Cubic TbMnHg3 from first principles

The starting structure is that of ErRuGa3 (Pm-3m), with Er replaced by Tb, Ru replaced by Mn, and Ga replaced by Hg.

Method
VASP relaxed the atoms and the lattice in PBE, with PBE PAW potentials (Mn_pv, Tb_3, Hg), a 520 eV cutoff, Gaussian smearing of 0.1 eV and 4×4×4 k-points along the computed cell's own vectors. The spins are collinear and spin–orbit coupling is left out, so no moment has an orbital part. An atom's moment is the part within a sphere round it, so the atoms' moments needn't add up to the cell's. In a test, such moments on V to Ni lay typically 0.2 to 0.4 μB from measured ordered moments. In a test, a search of spin orders like the one below ended with antiparallel spins for three in four known antiferromagnets, and with parallel ones for seven in eight ferromagnets.

Computing times, on virtual CPUs of a shared server
Method | k-points | Work | Runs | Total CPU time
PBE (VASP) | 4×4×4 | 1 cell of 15 atoms, relaxed | 3 | 47 min
A total includes any relaxation, mostly from another method's geometry, and further runs for band edges, spin states, other properties or references, whose cells and meshes can differ.

The 4f electrons of Tb are frozen in the core, as in Tb³⁺, so no computed moment includes theirs. By Hund's rules the free ion has 9 μB, from spin and orbit together, and a crystal's field can lower that. The PBE formation energy is against the pure elements, each relaxed by the same method, and has no fitted corrections. In a test on known compounds, such values lay typically 0.05 eV per atom from measured enthalpies, and over 0.18 in one case of ten. It doesn't show whether the crystal is stable against other compounds.

Structure
The crystal is cubic, Pm-3m (No. 221), with a = 6.979 Å. These and the sites are of the conventional cell, and the computed one has 15 atoms.

Element | Site | Position | Spin moment in PBE, without the 4f electrons of Tb (μB)
Mn | 3d | 0, 0, 1/2 | 3.86
Tb | 3c | 0, 1/2, 1/2 | −0.10
Hg | 1b | 1/2, 1/2, 1/2 | −0.01
Hg | 8g | 0.2225, 0.2225, 0.2225 | −0.02

Results
Net spin moment of the 15-atom cell, without the 4f electrons of Tb: PBE gives 11.48 μB
Formation energy: PBE gives −0.153 eV/atom
Volume: PBE gives 22.66 Å³ per atom

In PBE the state given has parallel spins, and no gap or one of under 0.1 eV. Its spins started with sizes of 4 μB on Mn. The crystal was first relaxed from a start with parallel spins, and one other pattern of signs was then tried at that geometry. The first state is the one given. The other had antiparallel spins that don't cancel, with a net moment of 4.01 μB for this cell, and lay 80 meV per atom of Mn above it. An order that wasn't tried may lie lower. The relaxation kept the symmetry of the atoms and their starting spins. Any distortions of under 0.02 Å were then averaged out.